Relaxed structures from a DFT study of Mg on Hf's site in HfS2 (P-3m1)

They can include metastable forms and reference structures, such as a clean host or a free molecule. Learned potentials proposed many of the starting structures, and made any amorphous part.

A periodic cell (Hf17MgS36, charge -2), relaxed in r2SCAN+rVV10:
54
Lattice="10.8913 0 0 5.4457 9.4321 0 0 0 11.7602" pbc="T T T"
Mg 0.006 0.002 0.006
Hf 9.116 3.09 -0.001
Hf 3.669 6.344 0.004
Hf 10.897 6.289 0.047
Hf 12.779 9.429 0.001
S 3.644 2.101 1.431
S 7.253 2.104 1.435
S 10.898 2.144 1.447
S 5.451 5.229 1.437
S 9.072 5.234 1.425
S 12.717 5.233 1.426
S 7.306 8.36 1.447
S 10.895 8.396 1.425
S 14.489 8.363 1.452
S 5.448 1.05 4.447
S 9.076 1.05 4.449
S 1.816 1.05 4.449
S 3.63 4.192 4.447
S 7.262 4.191 4.447
S 5.446 7.337 4.448
S 12.707 7.336 4.449
S 10.893 4.193 4.451
S 9.078 7.337 4.451
Hf 0 0.001 5.88
Hf 3.631 0.002 5.88
Hf 7.262 0 5.88
Hf 1.816 3.144 5.882
Hf 5.446 3.145 5.881
Hf 9.077 3.144 5.881
Hf 3.632 6.287 5.879
Hf 7.261 6.286 5.879
Hf 10.893 6.288 5.88
S 3.632 2.097 7.312
S 7.259 2.096 7.31
S 10.892 2.096 7.312
S 5.445 5.238 7.311
S 9.076 5.24 7.312
S 12.709 5.239 7.313
S 7.262 8.383 7.309
S 10.892 8.384 7.312
S 14.521 8.382 7.311
S 5.454 1.035 10.337
S 1.86 1.07 10.313
S 9.042 1.071 10.314
S 3.626 4.204 10.334
S 7.274 4.198 10.336
S 10.895 4.207 10.318
S 5.451 7.289 10.316
S 9.091 7.328 10.319
S 12.697 7.33 10.324
Hf 5.451 3.143 11.711
Hf 1.787 3.093 11.754
Hf 7.238 6.344 11.758
Hf 9.017 9.429 11.759

A periodic cell (Hf17MgS36), relaxed in r2SCAN+rVV10:
54
Lattice="10.8913 0 0 5.4457 9.4321 0 0 0 11.7602" pbc="T T T"
Hf 5.506 3.124 0.042
Hf 3.685 6.38 0.014
Hf 7.266 6.327 0.071
Hf 9.087 9.418 0.279
S 11.248 1.828 0.887
S 7.409 2.113 1.373
S 9.132 5.108 1.351
S 3.687 2.216 1.498
S 5.456 5.235 1.458
S 12.686 5.326 1.483
S 7.256 8.296 1.513
S 14.383 8.323 1.488
S 10.92 8.385 1.506
S 1.816 1.05 4.443
S 5.447 1.051 4.446
S 9.084 1.053 4.437
S 3.63 4.193 4.45
S 7.264 4.194 4.45
S 10.893 4.186 4.441
S 5.45 7.338 4.449
S 9.078 7.332 4.452
S 12.707 7.336 4.45
Hf 0 -0.001 5.878
Hf 7.266 0 5.877
Hf 1.817 3.144 5.881
Hf 5.446 3.146 5.879
Hf 9.074 3.143 5.884
Hf 3.635 6.292 5.877
Hf 7.259 6.292 5.883
Hf 10.896 6.288 5.881
Hf 9.079 9.431 5.877
S 3.627 2.092 7.321
S 7.258 2.093 7.309
S 10.895 2.094 7.316
S 5.445 5.238 7.309
S 9.079 5.241 7.313
S 12.711 5.239 7.309
S 7.262 8.392 7.321
S 10.895 8.387 7.311
S 14.524 8.385 7.308
S 8.995 0.995 10.231
S 3.748 4.205 10.277
S 7.259 4.205 10.265
S 10.97 4.304 10.265
S 5.469 7.144 10.269
S 12.712 7.326 10.306
S 5.319 1.027 10.404
S 9.046 7.469 10.393
S 1.443 1.214 10.843
Hf 9.056 3.131 11.491
Hf 7.295 0.009 11.687
Hf 12.89 3.474 11.735
Hf 10.852 6.338 11.73
Mg 5.236 9.053 11.738

A periodic cell (Hf17MgS36, charge -1, atomic moments summing to 0.7 μB), relaxed in r2SCAN+rVV10:
54
Lattice="10.8913 0 0 5.4457 9.4321 0 0 0 11.7602" pbc="T T T"
Mg 0.005 0.001 0.003
Hf 9.107 3.098 -0.001
Hf 3.661 6.329 0.005
Hf 7.241 6.334 -0.001
Hf 10.895 6.287 0.042
Hf 12.76 9.431 0.001
S 3.648 2.106 1.428
S 7.252 2.102 1.435
S 10.899 2.157 1.436
S 5.446 5.226 1.436
S 9.072 5.234 1.421
S 12.713 5.228 1.429
S 7.321 8.356 1.439
S 10.888 8.392 1.427
S 14.469 8.353 1.446
S 5.446 7.338 4.45
S 1.815 1.048 4.451
S 5.446 1.047 4.454
S 9.079 1.048 4.452
S 3.631 4.193 4.454
S 7.263 4.193 4.454
S 10.893 4.191 4.454
S 9.077 7.337 4.451
S 12.707 7.338 4.451
Hf 0.001 -0.001 5.88
Hf 3.628 0 5.88
Hf 7.264 0 5.88
Hf 1.815 3.142 5.881
Hf 5.447 3.144 5.883
Hf 9.078 3.142 5.881
Hf 3.632 6.291 5.879
Hf 7.261 6.292 5.879
Hf 10.892 6.289 5.878
S 3.631 2.095 7.309
S 7.262 2.095 7.309
S 10.892 2.094 7.31
S 5.446 5.242 7.307
S 9.075 5.24 7.307
S 12.708 5.24 7.307
S 7.26 8.385 7.31
S 10.892 8.385 7.307
S 14.524 8.384 7.309
S 5.457 1.043 10.332
S 1.876 1.079 10.313
S 9.027 1.076 10.319
S 3.635 4.203 10.331
S 7.273 4.198 10.337
S 10.899 4.207 10.324
S 5.447 7.276 10.323
S 9.093 7.331 10.327
S 12.699 7.328 10.332
Hf 5.456 3.145 11.719
Hf 3.587 0.002 11.758
Hf 1.799 3.102 11.753

A periodic cell (Hf35MgS72, charge -2), relaxed in r2SCAN+rVV10:
108
Lattice="10.8913 -6.2881 -5.8801 0 12.5762 -5.8801 10.8913 6.2881 5.8801" pbc="T T T"
S 10.895 -2.09 -7.32
S 9.082 1.047 -7.314
S 12.707 1.048 -7.315
S 7.265 4.193 -7.314
S 10.894 4.191 -7.318
S 14.526 4.193 -7.313
S 5.451 7.338 -7.315
S 9.08 7.338 -7.319
S 12.712 7.336 -7.318
S 16.341 7.34 -7.313
S 3.638 10.477 -7.318
S 7.261 10.479 -7.313
S 10.895 10.479 -7.312
S 14.528 10.478 -7.314
S 18.151 10.477 -7.316
Hf 7.277 -0.024 -5.881
Hf 10.896 -0.026 -5.87
Hf 5.45 3.144 -5.88
Hf 9.079 3.133 -5.885
Hf 12.71 3.134 -5.885
Hf 3.622 6.312 -5.881
Hf 7.258 6.293 -5.886
Hf 10.895 6.287 -5.893
Hf 14.535 6.293 -5.885
Hf 5.427 9.443 -5.869
Hf 9.071 9.437 -5.884
Hf 12.719 9.435 -5.884
Hf 16.362 9.446 -5.867
Hf 1.779 9.501 -5.877
S 9.074 -1.039 -4.452
S 12.716 -1.039 -4.451
S 7.265 2.099 -4.452
S 10.895 2.1 -4.451
S 14.525 2.1 -4.453
S 5.455 5.238 -4.453
S 9.082 5.24 -4.459
S 12.709 5.24 -4.459
S 16.337 5.238 -4.453
S 7.268 8.381 -4.45
S 10.895 8.381 -4.458
S 5.462 11.527 -4.452
S 9.083 11.526 -4.452
S 12.707 11.524 -4.452
S 10.894 -4.131 -4.44
S 3.642 8.372 -4.449
S 14.522 8.38 -4.449
S 18.149 8.373 -4.45
S 1.873 11.5 -4.436
S 16.328 11.528 -4.448
S 19.918 11.498 -4.436
S 5.463 1.048 -1.434
S 16.328 1.05 -1.431
S 1.872 1.078 -1.447
S 9.084 1.051 -1.429
S 12.707 1.05 -1.429
S 19.917 1.076 -1.446
S 3.643 4.203 -1.43
S 7.266 4.194 -1.43
S 10.894 4.194 -1.422
S 14.524 4.193 -1.43
S 18.149 4.204 -1.433
S 5.454 7.338 -1.428
S 9.081 7.337 -1.421
S 12.71 7.336 -1.421
S 16.336 7.338 -1.428
S 7.266 10.476 -1.428
S 10.895 10.479 -1.429
S 14.526 10.476 -1.429
S 9.073 13.614 -1.432
S 12.715 13.613 -1.429
S 10.896 16.706 -1.442
Mg 0.004 0 0.001
Hf 3.556 0.003 -0.001
Hf 7.238 0.002 -0.001
Hf 10.895 0 0
Hf 14.553 -0.001 -0.001
Hf 18.235 0.001 0.001
Hf 1.781 3.073 -0.002
Hf 5.427 3.126 -0.012
Hf 9.07 3.139 0.003
Hf 12.719 3.139 0.003
Hf 16.366 3.131 -0.012
Hf 20.009 3.073 -0.002
Hf 3.62 6.265 -0.001
Hf 7.256 6.283 0.004
Hf 10.895 6.288 0.012
Hf 14.534 6.282 0.005
Hf 5.451 9.432 0
Hf 9.081 9.443 0.005
Hf 12.711 9.443 0.004
Hf 7.279 12.599 0
Hf 10.892 12.605 -0.011
Hf 9.122 15.787 0.002
S 3.64 2.1 1.441
S 7.263 2.097 1.435
S 10.895 2.098 1.432
S 14.53 2.097 1.431
S 18.151 2.099 1.441
S 5.449 5.234 1.431
S 9.079 5.239 1.437
S 12.711 5.238 1.437
S 16.341 5.237 1.434
S 7.267 8.383 1.433
S 10.896 8.385 1.437
S 14.525 8.382 1.433
S 9.081 11.529 1.435
S 12.707 11.531 1.431
S 10.895 14.665 1.444

A periodic cell (Hf35MgS72), relaxed in r2SCAN+rVV10:
108
Lattice="10.8913 -6.2881 -5.8801 0 12.5762 -5.8801 10.8913 6.2881 5.8801" pbc="T T T"
S 10.987 -1.981 -7.357
S 9.067 1.088 -7.311
S 12.749 1.108 -7.304
S 7.259 4.201 -7.302
S 10.89 4.216 -7.309
S 14.542 4.22 -7.31
S 16.337 7.342 -7.313
S 5.445 7.37 -7.329
S 9.078 7.359 -7.333
S 12.708 7.36 -7.32
S 18.131 10.447 -7.328
S 7.24 10.507 -7.323
S 10.892 10.491 -7.334
S 14.518 10.497 -7.31
S 3.604 10.607 -7.234
Hf 10.873 0.073 -5.906
Hf 14.624 0.173 -5.875
Hf 5.452 3.16 -5.856
Hf 9.077 3.181 -5.865
Hf 12.712 3.2 -5.886
Hf 3.626 6.313 -5.882
Hf 7.258 6.308 -5.894
Hf 10.893 6.321 -5.886
Hf 14.528 6.314 -5.882
Hf 5.426 9.437 -5.887
Hf 16.334 9.441 -5.869
Hf 19.953 9.402 -5.874
Hf 9.066 9.457 -5.895
Hf 12.71 9.454 -5.878
Hf 14.549 12.583 -5.871
Hf 7.282 0.009 -5.845
Hf 1.782 9.463 -5.843
Hf 3.625 12.553 -5.608
S 11.239 -4.437 -4.985
S 9.134 -1.137 -4.525
S 7.259 8.41 -4.461
S 10.879 8.412 -4.455
S 9.066 11.548 -4.468
S 12.691 11.545 -4.45
S 12.742 -0.893 -4.403
S 7.284 2.093 -4.426
S 10.903 2.139 -4.443
S 14.546 2.163 -4.425
S 5.468 5.255 -4.448
S 9.073 5.279 -4.448
S 12.705 5.279 -4.444
S 16.329 5.255 -4.432
S 18.11 8.339 -4.434
S 3.659 8.369 -4.446
S 14.506 8.395 -4.44
S 1.818 11.444 -4.364
S 19.813 11.41 -4.399
S 5.492 11.528 -4.378
S 16.32 11.535 -4.448
S 19.892 1.006 -1.518
S 18.133 4.232 -1.499
S 3.756 4.299 -1.477
S 10.869 16.565 -1.478
S 5.346 1.053 -1.352
S 9.068 1.064 -1.449
S 12.711 1.072 -1.425
S 16.314 1.064 -1.428
S 7.298 4.223 -1.43
S 10.931 4.207 -1.427
S 14.55 4.2 -1.411
S 12.741 7.338 -1.419
S 16.363 7.336 -1.404
S 5.496 7.386 -1.449
S 9.115 7.353 -1.431
S 7.283 10.477 -1.443
S 10.913 10.468 -1.434
S 14.549 10.473 -1.423
S 9.064 13.563 -1.439
S 12.725 13.609 -1.425
S 1.44 1.226 -0.904
Hf 19.95 3.124 -0.27
Hf 7.262 0.022 -0.03
Hf 10.905 0.011 -0.016
Hf 18.198 -0.017 -0.032
Hf 12.726 3.149 0.021
Hf 16.356 3.128 0.013
Hf 5.518 3.162 0.033
Hf 9.11 3.16 -0.009
Hf 2.025 3.508 -0.005
Hf 7.311 6.32 0.011
Hf 10.923 6.305 0.011
Hf 14.551 6.29 0.023
Hf 9.099 9.448 0.008
Hf 12.728 9.446 0.005
Hf 5.493 9.507 0.003
Hf 7.273 12.59 0.004
Hf 10.903 12.575 -0.005
Mg 10.663 18.469 -0.007
S 7.303 2.106 1.437
S 10.905 2.095 1.429
S 18.283 2.132 1.362
S 9.101 5.247 1.434
S 16.375 5.232 1.449
S 5.482 5.304 1.432
S 7.28 8.412 1.437
S 10.915 8.395 1.446
S 9.086 11.526 1.441
S 12.728 11.531 1.438
S 14.558 2.111 1.454
S 3.683 2.234 1.48
S 12.727 5.25 1.458
S 14.534 8.388 1.463
S 10.878 14.633 1.456

A periodic cell (Hf17MgS36), relaxed in HSE06:
54
Lattice="10.8913 0 0 5.4457 9.4321 0 0 0 11.7602" pbc="T T T"
Hf 5.509 3.127 0.035
Hf 3.686 6.378 0.013
Hf 7.269 6.325 0.068
Hf 9.085 9.424 0.286
S 11.25 1.817 0.883
S 9.135 5.103 1.349
S 7.41 2.116 1.369
S 3.681 2.224 1.494
S 5.459 5.234 1.454
S 12.689 5.327 1.486
S 7.254 8.297 1.512
S 14.377 8.322 1.487
S 10.923 8.385 1.51
S 1.813 1.051 4.444
S 5.447 1.052 4.449
S 9.086 1.052 4.438
S 3.631 4.193 4.45
S 10.893 4.185 4.443
S 5.449 7.338 4.449
S 7.265 4.194 4.455
S 9.077 7.334 4.453
S 12.709 7.335 4.45
Hf 3.63 0.001 5.877
Hf 7.269 -0.001 5.875
Hf 1.818 3.145 5.88
Hf 5.446 3.148 5.881
Hf 9.077 3.141 5.884
Hf 3.636 6.291 5.878
Hf 7.258 6.293 5.884
Hf 10.896 6.287 5.879
Hf 5.446 9.43 5.878
S 3.628 2.093 7.319
S 7.26 2.093 7.308
S 10.898 2.093 7.316
S 5.446 5.239 7.309
S 9.078 5.24 7.31
S 12.712 5.239 7.309
S 7.262 8.393 7.32
S 10.895 8.387 7.305
S 14.524 8.384 7.308
S 8.997 0.991 10.235
S 3.748 4.208 10.272
S 7.254 4.208 10.261
S 10.975 4.303 10.271
S 5.469 7.142 10.268
S 12.712 7.325 10.312
S 5.312 1.028 10.406
S 9.05 7.475 10.401
S 1.433 1.21 10.847
Hf 9.058 3.13 11.484
Hf 7.29 0.011 11.69
Hf 12.893 3.478 11.735
Hf 10.852 6.341 11.738
Mg 5.228 9.044 11.738

A periodic cell (Hf17MgS36, charge -1, net moment 1 μB), relaxed in HSE06:
54
Lattice="10.8913 0 0 5.4457 9.4321 0 0 0 11.7602" pbc="T T T"
Mg 0.005 0 0.003
Hf 9.112 3.093 0.001
Hf 3.661 6.337 0.003
Hf 10.884 6.284 0.031
Hf 12.765 9.427 0.001
S 3.65 2.106 1.434
S 7.258 2.093 1.442
S 10.902 2.142 1.44
S 5.444 5.231 1.441
S 9.072 5.234 1.425
S 12.707 5.23 1.429
S 7.31 8.364 1.443
S 10.887 8.386 1.43
S 14.474 8.354 1.452
S 5.448 1.05 4.447
S 3.631 4.192 4.447
S 7.262 4.19 4.447
S 1.819 1.05 4.452
S 9.074 1.051 4.451
S 10.893 4.194 4.453
S 5.447 7.336 4.452
S 9.079 7.336 4.454
S 12.706 7.336 4.452
Hf 0 0.002 5.88
Hf 3.634 0.003 5.88
Hf 7.26 0.001 5.88
Hf 1.818 3.145 5.881
Hf 5.446 3.145 5.878
Hf 9.076 3.146 5.881
Hf 3.631 6.286 5.879
Hf 7.262 6.285 5.88
Hf 10.894 6.288 5.883
S 3.634 2.098 7.309
S 7.259 2.098 7.308
S 10.892 2.099 7.31
S 5.445 5.237 7.309
S 9.077 5.24 7.313
S 12.708 5.239 7.313
S 7.264 8.383 7.306
S 10.892 8.384 7.313
S 14.52 8.382 7.307
S 5.459 1.045 10.331
S 1.872 1.078 10.309
S 9.037 1.069 10.319
S 3.637 4.204 10.33
S 7.274 4.198 10.336
S 10.902 4.204 10.317
S 5.445 7.29 10.32
S 9.089 7.339 10.315
S 12.694 7.325 10.325
Hf 5.462 3.148 11.729
Hf 3.582 0.003 11.758
Hf 1.796 3.096 11.755
Hf 7.239 6.341 11.758

A periodic cell (Hf17MgS36, charge -2), relaxed in HSE06:
54
Lattice="10.8913 0 0 5.4457 9.4321 0 0 0 11.7602" pbc="T T T"
Mg 0.005 0.001 0.004
Hf 9.116 3.089 -0.001
Hf 3.668 6.343 0.004
Hf 7.237 6.345 -0.001
Hf 12.776 9.43 0.001
Hf 10.896 6.287 0.055
S 3.648 2.104 1.427
S 7.252 2.106 1.431
S 10.897 2.143 1.442
S 5.452 5.226 1.435
S 9.069 5.233 1.425
S 12.72 5.231 1.425
S 7.305 8.361 1.443
S 10.894 8.397 1.426
S 14.488 8.362 1.447
S 5.448 1.051 4.449
S 3.631 4.192 4.447
S 7.262 4.19 4.447
S 1.817 1.051 4.452
S 9.075 1.051 4.45
S 10.893 4.192 4.451
S 5.447 7.337 4.451
S 9.078 7.336 4.454
S 12.708 7.336 4.451
Hf 3.633 0.003 5.88
Hf 7.262 0 5.88
Hf 10.891 0.002 5.88
Hf 1.817 3.146 5.882
Hf 5.446 3.146 5.88
Hf 9.077 3.145 5.881
Hf 3.632 6.286 5.879
Hf 7.26 6.284 5.879
Hf 10.894 6.286 5.88
S 3.633 2.098 7.31
S 7.26 2.097 7.308
S 10.892 2.098 7.31
S 5.445 5.239 7.31
S 9.077 5.24 7.311
S 12.709 5.24 7.313
S 7.262 8.382 7.306
S 10.892 8.383 7.31
S 14.521 8.381 7.308
S 5.453 1.035 10.336
S 1.858 1.07 10.316
S 9.041 1.071 10.319
S 3.623 4.204 10.335
S 7.277 4.2 10.336
S 10.894 4.211 10.322
S 5.45 7.29 10.32
S 9.096 7.325 10.324
S 12.694 7.325 10.33
Hf 5.451 3.146 11.705
Hf 1.787 3.091 11.755
Hf 9.018 9.43 11.758

A periodic cell (Hf17MgS36, charge -1, net moment 1 μB), relaxed in HSE06:
54
Lattice="10.8913 0 0 5.4457 9.4321 0 0 0 11.7602" pbc="T T T"
Hf 9.08 3.152 0.004
Hf 10.895 6.29 0.027
Hf 12.725 9.42 0.063
S 3.618 2.106 1.408
S 7.243 2.126 1.447
S 10.883 2.103 1.358
S 5.444 5.235 1.437
S 9.078 5.247 1.427
S 12.709 5.201 1.404
S 7.326 8.353 1.437
S 10.875 8.383 1.44
S 14.502 8.356 1.432
S 1.819 1.051 4.444
S 5.452 1.054 4.437
S 9.073 1.05 4.441
S 3.636 4.192 4.443
S 7.26 4.188 4.441
S 10.895 4.192 4.444
S 5.445 7.334 4.446
S 9.079 7.336 4.444
S 12.712 7.336 4.44
Hf 3.639 0.001 5.871
Hf 10.889 0.002 5.87
Hf 1.823 3.147 5.875
Hf 5.448 3.143 5.874
Hf 9.076 3.146 5.872
Hf 3.63 6.286 5.876
Hf 7.264 6.284 5.871
Hf 10.894 6.293 5.872
Hf 12.702 9.43 5.87
S 3.634 2.093 7.304
S 7.265 2.092 7.306
S 10.892 2.099 7.302
S 5.447 5.238 7.301
S 9.083 5.241 7.302
S 12.705 5.241 7.307
S 7.266 8.385 7.293
S 10.895 8.384 7.306
S 14.519 8.386 7.302
S 5.486 1.045 10.342
S 1.875 1.063 10.283
S 3.643 4.206 10.305
S 7.261 4.195 10.326
S 10.874 4.222 10.305
S 5.449 7.269 10.307
S 9.093 7.325 10.314
S 12.703 7.354 10.339
S 9.055 1.076 10.378
Hf 3.576 0.001 11.738
Hf 1.817 3.115 11.682
Hf 5.446 3.156 11.734
Mg 5.505 9.367 11.739
Hf 3.662 6.336 11.752
Hf 7.232 6.349 11.756

A periodic cell (Hf17MgS36), relaxed in DD-RSH-CAM:
54
Lattice="10.8913 0 0 5.4457 9.4321 0 0 0 11.7602" pbc="T T T"
Hf 5.509 3.128 0.035
Hf 3.686 6.377 0.014
Hf 7.27 6.325 0.069
Hf 9.082 9.427 0.292
S 11.249 1.809 0.88
S 9.136 5.1 1.349
S 7.414 2.118 1.369
S 3.68 2.229 1.499
S 5.459 5.234 1.458
S 12.688 5.326 1.489
S 7.248 8.298 1.516
S 14.379 8.324 1.488
S 10.925 8.385 1.514
S 1.813 1.051 4.441
S 5.447 1.052 4.446
S 9.085 1.051 4.436
S 3.631 4.193 4.447
S 10.893 4.185 4.441
S 5.449 7.338 4.445
S 12.71 7.335 4.446
S 7.265 4.194 4.452
S 9.077 7.335 4.45
Hf 3.631 0.002 5.877
Hf 7.268 -0.001 5.875
Hf 1.819 3.145 5.88
Hf 5.446 3.148 5.881
Hf 9.077 3.14 5.884
Hf 3.636 6.291 5.878
Hf 7.257 6.294 5.884
Hf 10.897 6.288 5.878
Hf 5.446 9.43 5.878
S 3.629 2.094 7.323
S 7.261 2.093 7.311
S 10.898 2.093 7.318
S 5.446 5.239 7.313
S 9.079 5.24 7.312
S 12.712 5.239 7.312
S 7.262 8.394 7.322
S 10.895 8.388 7.308
S 14.524 8.384 7.31
S 9.001 0.986 10.23
S 3.749 4.208 10.268
S 7.252 4.21 10.258
S 10.978 4.304 10.266
S 5.47 7.144 10.267
S 12.713 7.325 10.309
S 5.309 1.028 10.406
S 9.05 7.479 10.403
S 1.427 1.204 10.849
Hf 9.061 3.128 11.478
Hf 7.289 0.012 11.689
Hf 12.892 3.476 11.733
Hf 10.853 6.343 11.74
Mg 5.226 9.04 11.738

A periodic cell (Hf17MgS36, charge -1, net moment 1 μB), relaxed in DD-RSH-CAM:
54
Lattice="10.8913 0 0 5.4457 9.4321 0 0 0 11.7602" pbc="T T T"
Mg 0.006 0 0.003
Hf 9.112 3.093 0.001
Hf 3.661 6.337 0.004
Hf 10.883 6.283 0.031
Hf 12.766 9.427 0.002
S 3.649 2.106 1.437
S 7.26 2.093 1.446
S 10.902 2.138 1.445
S 5.445 5.233 1.446
S 9.072 5.234 1.43
S 12.707 5.23 1.434
S 7.305 8.366 1.448
S 10.887 8.386 1.434
S 14.478 8.356 1.458
S 1.818 1.051 4.447
S 5.447 1.05 4.442
S 9.075 1.051 4.447
S 3.63 4.192 4.442
S 7.262 4.19 4.442
S 10.893 4.194 4.447
S 5.447 7.335 4.447
S 9.079 7.335 4.449
S 12.705 7.335 4.447
Hf 0 0.002 5.88
Hf 3.634 0.002 5.88
Hf 7.26 0 5.879
Hf 1.817 3.146 5.881
Hf 5.446 3.146 5.878
Hf 9.077 3.147 5.88
Hf 3.631 6.286 5.879
Hf 7.262 6.284 5.88
Hf 10.893 6.287 5.882
S 3.634 2.099 7.313
S 7.26 2.098 7.312
S 10.892 2.099 7.314
S 5.445 5.238 7.314
S 9.078 5.241 7.318
S 12.708 5.24 7.319
S 7.263 8.382 7.311
S 10.892 8.383 7.317
S 14.52 8.382 7.312
S 5.459 1.044 10.327
S 1.868 1.076 10.303
S 9.042 1.066 10.314
S 3.637 4.204 10.325
S 7.274 4.198 10.331
S 10.902 4.202 10.312
S 5.445 7.295 10.316
S 9.088 7.339 10.31
S 12.693 7.324 10.322
Hf 5.463 3.149 11.73
Hf 3.581 0.003 11.758
Hf 1.795 3.096 11.754
Hf 7.239 6.342 11.758

A periodic cell (Hf17MgS36, charge -2), relaxed in DD-RSH-CAM:
54
Lattice="10.8913 0 0 5.4457 9.4321 0 0 0 11.7602" pbc="T T T"
Mg 0.005 0.001 0.002
Hf 7.321 0.003 0
Hf 9.109 3.091 0
Hf 3.671 6.335 0.004
Hf 7.233 6.34 -0.001
Hf 10.902 6.291 0.057
S 3.652 2.108 1.435
S 7.25 2.108 1.437
S 10.896 2.144 1.434
S 5.451 5.218 1.437
S 9.073 5.236 1.423
S 12.723 5.228 1.427
S 7.307 8.363 1.435
S 10.892 8.398 1.429
S 14.485 8.363 1.435
S 1.815 1.048 4.448
S 9.081 1.047 4.449
S 5.447 7.338 4.446
S 9.079 7.336 4.445
S 12.704 7.337 4.449
S 5.444 1.044 4.451
S 3.629 4.194 4.452
S 7.265 4.197 4.451
S 10.892 4.193 4.45
Hf 7.266 0 5.88
Hf 1.812 3.141 5.881
Hf 5.448 3.143 5.882
Hf 9.079 3.141 5.882
Hf 3.633 6.294 5.878
Hf 7.263 6.296 5.879
Hf 10.89 6.289 5.878
Hf 5.449 9.43 5.881
Hf 9.071 9.428 5.88
S 3.631 2.093 7.309
S 7.263 2.095 7.311
S 10.891 2.092 7.313
S 5.448 5.242 7.307
S 9.074 5.239 7.311
S 12.709 5.241 7.309
S 7.26 8.385 7.316
S 10.892 8.386 7.31
S 14.525 8.386 7.313
S 5.451 1.038 10.327
S 1.858 1.069 10.318
S 9.039 1.07 10.324
S 3.628 4.199 10.332
S 7.272 4.197 10.333
S 10.895 4.209 10.328
S 5.447 7.289 10.322
S 9.096 7.328 10.331
S 12.701 7.329 10.331
Hf 5.452 3.14 11.705
Hf 3.577 0.006 11.759
Hf 1.793 3.091 11.756

A periodic cell (Hf17MgS36, charge -1, net moment 1 μB), relaxed in DD-RSH-CAM:
54
Lattice="10.8913 0 0 5.4457 9.4321 0 0 0 11.7602" pbc="T T T"
Hf 9.074 3.163 0.006
Hf 10.898 6.29 0.029
Hf 12.719 9.42 0.069
S 3.616 2.107 1.409
S 10.877 2.094 1.352
S 5.445 5.232 1.437
S 12.711 5.198 1.405
S 9.079 5.25 1.433
S 7.327 8.354 1.44
S 10.872 8.383 1.446
S 14.509 8.361 1.429
S 7.244 2.129 1.45
S 9.074 1.05 4.437
S 1.818 1.051 4.439
S 5.451 1.054 4.435
S 3.635 4.191 4.441
S 7.26 4.188 4.439
S 10.895 4.191 4.44
S 5.444 7.334 4.442
S 9.079 7.336 4.44
S 12.712 7.336 4.436
Hf 3.637 0.001 5.87
Hf 10.89 0.002 5.87
Hf 1.822 3.145 5.876
Hf 5.448 3.143 5.875
Hf 9.077 3.145 5.872
Hf 3.631 6.286 5.877
Hf 7.264 6.285 5.871
Hf 10.894 6.293 5.871
Hf 12.703 9.431 5.869
S 3.633 2.093 7.308
S 7.267 2.091 7.311
S 10.892 2.098 7.306
S 5.448 5.239 7.305
S 9.083 5.241 7.304
S 12.705 5.241 7.309
S 7.266 8.385 7.297
S 10.895 8.385 7.307
S 14.519 8.387 7.306
S 5.488 1.044 10.338
S 1.87 1.058 10.281
S 3.643 4.207 10.3
S 7.258 4.196 10.322
S 10.871 4.223 10.303
S 5.449 7.269 10.305
S 9.095 7.324 10.313
S 12.703 7.357 10.338
S 9.063 1.077 10.386
Hf 3.576 0.002 11.737
Hf 1.817 3.115 11.677
Hf 5.445 3.153 11.732
Mg 5.513 9.359 11.739
Hf 3.662 6.336 11.751
Hf 7.233 6.349 11.756

A periodic cell (Hf17MgS36, charge -1, net moment 1 μB), relaxed in DD-RSH-CAM:
54
Lattice="10.8913 0 0 5.4457 9.4321 0 0 0 11.7602" pbc="T T T"
Hf 12.722 3.202 0.026
Hf 10.88 6.294 0.022
Hf 14.546 6.345 0.001
Hf 9.09 9.42 0.067
S 10.926 2.074 1.328
S 7.283 2.107 1.419
S 5.454 5.241 1.436
S 9.071 5.219 1.408
S 7.262 8.397 1.394
S 3.656 2.126 1.454
S 12.701 5.263 1.456
S 14.436 8.344 1.459
S 10.904 8.384 1.456
S 1.817 1.048 4.433
S 5.437 1.053 4.434
S 9.074 1.05 4.436
S 3.631 4.186 4.436
S 7.254 4.192 4.442
S 10.889 4.189 4.436
S 5.45 7.333 4.438
S 9.067 7.336 4.437
S 12.703 7.337 4.434
Hf -0.001 0 5.87
Hf 7.254 0.001 5.869
Hf 5.444 3.144 5.879
Hf 9.069 3.145 5.876
Hf 12.705 3.144 5.871
Hf 7.259 6.286 5.883
Hf 10.888 6.291 5.87
Hf 14.518 6.287 5.869
Hf 9.076 9.429 5.872
S 3.622 2.091 7.32
S 7.257 2.094 7.31
S 10.891 2.096 7.311
S 5.438 5.239 7.312
S 9.079 5.241 7.314
S 12.701 5.24 7.307
S 7.259 8.389 7.316
S 10.888 8.384 7.309
S 14.516 8.385 7.302
S 5.418 1.048 10.325
S 9.013 1.061 10.272
S 3.634 4.186 10.307
S 7.255 4.195 10.295
S 10.918 4.217 10.302
S 5.435 7.259 10.285
S 12.695 7.323 10.314
S 9.089 7.36 10.324
S 1.811 1.072 10.409
Hf 7.314 0 11.739
Hf 5.459 3.149 11.734
Hf 9.084 3.106 11.682
Hf 7.234 6.33 11.737
Mg 16.219 9.337 11.739
